Relaxed structures: AgInSTe

In AgInSTe, every Ag atom was replaced by Na, Cu or Au. Each began in the structure of AgInSTe, and the atoms and the lattice relaxed within its symmetry.

CuInSTe (I212121), relaxed in PBEsol (VASP):
{"group": "I2_12_12_1", "cell": {"a": 5.811, "b": 5.86, "c": 11.722}, "sites": [["Cu", "4c", 0, 0.25, 0.3488], ["In", "4c", 0, 0.25, 0.8657], ["S", "4a", 0.2258, 0, 0.25], ["Te", "4b", 0.25, 0.452, 0.5]]}

AuInSTe (I212121), held on the lattice of AgInSTe, relaxed in PBEsol (VASP):
{"group": "I2_12_12_1", "cell": {"a": 6.015, "b": 6.192, "c": 12.04}, "sites": [["Au", "4c", 0, 0.25, 0.4013], ["In", "4c", 0, 0.25, 0.8836], ["S", "4b", 0.25, 0.0038, 0], ["Te", "4a", 0.2231, 0.5, 0.25]]}
